Tetragonal Y2Pd12BiP from first principles

This crystal was derived from YPd6Sb (P4/mmm) by replacing 50% of the Sb by Bi in an ordered pattern, then replacing Sb by P.

r2SCAN: meta-GGA DFT (VASP), gave the structure
PBEsol: plane-wave DFT (VASP), relaxed for itself
SevenNet-0: machine-learned potential, relaxed for itself

Computing times, on virtual CPUs of a shared Intel Xeon server
Method | k-points | One run
r2SCAN (VASP) | 6×6×6 | not given
r2SCAN (GPAW) | 6×6×6 | 11 min on 8 CPUs
PBEsol (VASP) | 6×6×6 | not given
MS-PBEl (VASP) | 6×6×6 | not given
SevenNet-0 | n/a | under 1 s on 1 CPU
One run is the wall time to compute the 16-atom cell from scratch, at fixed geometry with those k-points, plus any analysis of its bands, orbitals and charges, which differs between methods.

A machine-learned potential finds that this structure, once disturbed, distorts and gains at least 17 meV per atom. The formation energy's elemental references include orthorhombic P. The density of states is a broadened average over interpolated bands, and can be 20% or more from the value at the Fermi level itself.

The crystal is tetragonal (I4/mmm). Its primitive cell in fractional coordinates:
a, b, c = 7.039, 7.039, 7.039 Å; α, β, γ = 106.58°, 69.06°, 69.06°
Y 0 0 0
Y 0 0.5 0.5
Pd 0.9199 0.29 0.79
Pd 0.0801 0.71 0.21
Pd 0.5 0.71 0.79
Pd 0.5 0.29 0.21
Pd 0.25 0.2355 0.9855
Pd 0.25 0.7645 0.5145
Pd 0.75 0.2355 0.4855
Pd 0.75 0.7645 0.0145
Pd 0.75 0.9855 0.7355
Pd 0.75 0.5145 0.2645
Pd 0.25 0.4855 0.7355
Pd 0.25 0.0145 0.2645
Bi 0.5 0 0.5
P 0.5 0.5 0

Method | Formation energy (eV/atom) | Volume per atom (Å³) | Density of states within 0.4 eV of E_F (states/eV per atom)
r2SCAN | −0.513 | 16.75 | 0.45
PBEsol | −0.514 | 16.18 | 0.46
SevenNet-0 | −0.523 | 17.21 | n/a

It has no band gap in r2SCAN, and the states at the Fermi level are mainly Pd d.

At 0 K, SevenNet-0 finds it unstable against strain.